Relaxed structures: ScSi

In ScSi, one Sc atom in 14 was replaced by Ta or W. All runs used one cell of 28 atoms, in which the atoms and the lattice relaxed.

ScSi (started in Cmcm), relaxed in HISS:
{"group": "C2/c", "cell": {"a": 3.983, "b": 9.859, "c": 3.636, "beta": 90.01}, "sites": [["Sc", "4e", 0, 0.139, 0.25], ["Si", "4e", 0, 0.4191, 0.25]]}

ScSi (started in Cmcm), relaxed in HSE06:
{"group": "C2/c", "cell": {"a": 3.988, "b": 9.883, "c": 3.648, "beta": 90.01}, "sites": [["Sc", "4e", 0, 0.1391, 0.25], ["Si", "4e", 0, 0.4188, 0.25]]}

Ta substituting for Sc in ScSi (Cmcm), 1 in 14, relaxed in r2SCAN:
28
Lattice="-5.9105 -4.9211 3.665 5.9105 -4.9211 -3.665 7.8809 0 3.6654" pbc="T T T"
Sc 1.975 -6.305 -0.903
Sc 5.913 -6.291 -0.91
Si 7.887 -4.169 -0.932
Si 3.906 -4.099 -0.883
Sc -0.013 -8.476 0.937
Sc 3.953 -8.476 0.895
Si 0.017 -5.705 0.913
Si 3.924 -5.705 0.919
Si 7.894 -5.69 0.936
Si 11.814 -5.699 0.928
Ta 1.97 -3.601 0.916
Sc 5.916 -3.545 0.941
Sc 9.855 -3.538 0.908
Si 1.97 -0.914 0.916
Si 5.911 -9.036 2.749
Sc -1.973 -6.291 2.743
Sc 1.965 -6.305 2.735
Sc 5.911 -6.268 2.749
Si 0.034 -4.099 2.716
Si 3.899 -4.091 2.725
Sc 3.934 -1.38 2.738
Si -3.946 -4.169 2.765
Si 7.922 -4.091 2.773
Sc 7.888 -1.38 2.76
Si 0.007 -5.699 4.571
Si 3.927 -5.69 4.562
Sc 1.967 -3.538 4.59
Sc 5.906 -3.545 4.557

Ta substituting for Sc in ScSi (Cmcm), 1 in 14, relaxed in PBEsol:
28
Lattice="-5.8461 -4.8882 3.6413 5.8461 -4.8882 -3.6413 7.7951 0 3.6417" pbc="T T T"
Sc 1.952 -6.264 -0.899
Sc 5.851 -6.249 -0.905
Si 3.866 -4.067 -0.881
Si 7.801 -4.13 -0.925
Sc -0.012 -8.418 0.929
Sc 3.91 -8.418 0.892
Si 0.015 -5.674 0.908
Si 3.883 -5.674 0.913
Si 7.808 -5.661 0.928
Si 11.685 -5.67 0.92
Ta 1.949 -3.57 0.91
Sc 5.849 -3.521 0.932
Sc 9.748 -3.514 0.904
Si 1.949 -0.904 0.91
Si 5.846 -8.971 2.731
Sc 1.945 -6.264 2.72
Sc -1.953 -6.249 2.726
Sc 5.846 -6.229 2.731
Si -3.904 -4.13 2.746
Si 0.031 -4.067 2.702
Si 3.86 -4.06 2.711
Sc 3.891 -1.371 2.719
Sc 7.802 -1.371 2.744
Si 7.832 -4.06 2.752
Si 0.008 -5.67 4.542
Si 3.885 -5.661 4.535
Sc 5.844 -3.521 4.53
Sc 1.945 -3.514 4.559

Ta substituting for Sc in ScSi (Cmcm), 1 in 14, relaxed in HISS:
28
Lattice="-5.8936 -4.9018 3.6391 5.8936 -4.9018 -3.6391 7.8584 0 3.6397" pbc="T T T"
Sc 1.973 -6.28 -0.894
Sc 5.897 -6.268 -0.903
Si 7.864 -4.156 -0.928
Si 3.899 -4.082 -0.879
Sc -0.014 -8.441 0.931
Sc 3.943 -8.441 0.889
Si 0.016 -5.685 0.906
Si 3.913 -5.685 0.914
Si 7.873 -5.665 0.931
Si 11.781 -5.674 0.922
Ta 1.965 -3.59 0.91
Sc 5.899 -3.531 0.939
Sc 9.826 -3.526 0.902
Si 1.965 -0.912 0.91
Si 5.894 -8.997 2.73
Sc -1.967 -6.268 2.723
Sc 1.956 -6.28 2.714
Sc 5.894 -6.243 2.73
Si -3.934 -4.156 2.748
Si 0.03 -4.082 2.698
Si 3.892 -4.072 2.708
Sc 3.923 -1.374 2.719
Sc 7.865 -1.374 2.74
Si 7.896 -4.072 2.752
Si 0.006 -5.674 4.537
Si 3.915 -5.665 4.528
Sc 5.889 -3.531 4.52
Sc 1.961 -3.526 4.557

Ta substituting for Sc in ScSi (Cmcm), 1 in 14, relaxed in HSE06:
28
Lattice="-5.9016 -4.9158 3.6522 5.9016 -4.9158 -3.6522 7.869 0 3.6527" pbc="T T T"
Sc 1.975 -6.299 -0.898
Sc 5.905 -6.286 -0.906
Si 7.874 -4.163 -0.93
Si 3.903 -4.091 -0.882
Sc -0.014 -8.465 0.933
Sc 3.948 -8.465 0.893
Si 0.016 -5.705 0.909
Si 3.919 -5.705 0.917
Si 7.883 -5.686 0.934
Si 11.797 -5.695 0.925
Ta 1.967 -3.598 0.913
Sc 5.906 -3.541 0.942
Sc 9.84 -3.535 0.904
Si 1.967 -0.916 0.913
Si 5.902 -9.02 2.74
Sc -1.971 -6.286 2.733
Sc 1.96 -6.299 2.725
Sc 5.902 -6.262 2.74
Si 0.031 -4.091 2.708
Si 3.896 -4.08 2.718
Sc 3.928 -1.378 2.728
Si -3.94 -4.163 2.757
Si 7.908 -4.08 2.762
Sc 7.876 -1.378 2.751
Si 3.92 -5.686 4.545
Sc 5.897 -3.541 4.537
Si 0.007 -5.695 4.554
Sc 1.964 -3.535 4.575

W substituting for Sc in ScSi (Cmcm), 1 in 14, relaxed in r2SCAN:
28
Lattice="-5.8733 -4.9081 3.6664 5.8733 -4.9081 -3.6664 7.833 0 3.6695" pbc="T T T"
Sc 1.961 -6.293 -0.897
Sc 5.871 -6.27 -0.903
Si 7.842 -4.175 -0.938
Si 3.857 -4.076 -0.865
Sc 3.938 -8.45 0.884
Si 0.028 -5.68 0.914
Si 3.888 -5.68 0.921
Si 7.854 -5.669 0.94
Si 11.737 -5.677 0.936
W 1.958 -3.607 0.917
Sc 9.794 -3.523 0.902
Si 1.958 -0.966 0.917
Sc -0.021 -8.45 0.951
Sc 5.89 -3.532 0.954
Sc -1.954 -6.27 2.737
Sc 1.955 -6.293 2.732
Si 0.06 -4.076 2.7
Si 3.85 -4.074 2.714
Sc 3.91 -1.38 2.732
Si 5.875 -9.01 2.752
Sc 5.875 -6.244 2.752
Si -3.925 -4.175 2.773
Si 7.899 -4.074 2.79
Sc 7.839 -1.38 2.772
Si 0.013 -5.677 4.568
Si 3.896 -5.669 4.564
Sc 1.956 -3.523 4.603
Sc 5.86 -3.532 4.55

W substituting for Sc in ScSi (Cmcm), 1 in 14, relaxed in PBEsol:
28
Lattice="-5.8075 -4.8764 3.6432 5.8075 -4.8764 -3.6432 7.7447 0 3.6455" pbc="T T T"
Sc 1.939 -6.255 -0.895
Sc 5.806 -6.231 -0.899
Si 7.755 -4.136 -0.932
Si 3.816 -4.046 -0.863
Sc -0.021 -8.394 0.943
Sc 3.893 -8.394 0.88
Si 0.025 -5.654 0.909
Si 3.847 -5.654 0.914
Si 7.765 -5.641 0.932
Si 11.603 -5.648 0.927
W 1.936 -3.574 0.911
Sc 5.82 -3.508 0.944
Sc 9.684 -3.499 0.898
Si 1.936 -0.953 0.911
Si 5.809 -8.947 2.734
Sc 1.934 -6.255 2.717
Sc -1.934 -6.231 2.722
Sc 5.809 -6.206 2.734
Si 0.056 -4.046 2.686
Si 3.81 -4.046 2.7
Sc 3.866 -1.373 2.712
Si -3.883 -4.136 2.755
Si 7.807 -4.046 2.769
Sc 7.752 -1.373 2.756
Si 0.014 -5.648 4.541
Si 3.852 -5.641 4.537
Sc 5.797 -3.508 4.524
Sc 1.934 -3.499 4.57

W substituting for Sc in ScSi (Cmcm), 1 in 14, relaxed in HISS:
28
Lattice="-5.8582 -4.8862 3.6377 5.8582 -4.8862 -3.6377 7.8138 0 3.6421" pbc="T T T"
Sc 1.957 -6.263 -0.886
Sc 5.859 -6.243 -0.894
Si 7.821 -4.162 -0.935
Si 3.849 -4.056 -0.859
Sc -0.025 -8.41 0.945
Sc 3.931 -8.41 0.876
Si 0.027 -5.658 0.907
Si 3.88 -5.658 0.915
Si 7.836 -5.641 0.935
Si 11.709 -5.648 0.933
W 1.953 -3.605 0.911
Sc 9.769 -3.51 0.894
Si 1.953 -0.967 0.911
Sc 5.876 -3.517 0.953
Si 5.86 -8.968 2.732
Sc 1.95 -6.263 2.707
Sc -1.952 -6.243 2.715
Sc 5.86 -6.216 2.732
Si 0.058 -4.056 2.68
Si 3.843 -4.051 2.695
Sc 3.902 -1.372 2.713
Si -3.914 -4.162 2.757
Si 7.877 -4.051 2.768
Sc 7.819 -1.372 2.751
Si 0.012 -5.648 4.53
Si 3.885 -5.641 4.528
Sc 5.845 -3.517 4.51
Sc 1.951 -3.51 4.57

W substituting for Sc in ScSi (Cmcm), 1 in 14, relaxed in HSE06:
28
Lattice="-5.8645 -4.9014 3.6522 5.8645 -4.9014 -3.6522 7.8218 0 3.6561" pbc="T T T"
Sc 1.959 -6.285 -0.892
Sc 5.865 -6.262 -0.899
Si 7.83 -4.168 -0.937
Si 3.852 -4.066 -0.862
Sc -0.024 -8.436 0.948
Sc 3.935 -8.436 0.88
Si 0.027 -5.679 0.911
Si 3.884 -5.679 0.917
Si 7.843 -5.663 0.937
Si 11.721 -5.671 0.935
W 1.955 -3.608 0.914
Sc 9.78 -3.519 0.897
Si 1.955 -0.97 0.914
Sc 5.881 -3.528 0.956
Si 5.866 -8.992 2.742
Sc -1.954 -6.262 2.727
Sc 1.952 -6.285 2.72
Sc 5.866 -6.237 2.742
Si 0.059 -4.066 2.69
Si 3.845 -4.062 2.706
Sc 3.904 -1.377 2.721
Si -3.919 -4.168 2.765
Si 7.887 -4.062 2.779
Sc 7.828 -1.377 2.763
Si 0.012 -5.671 4.549
Si 3.889 -5.663 4.547
Sc 5.851 -3.528 4.528
Sc 1.953 -3.519 4.587
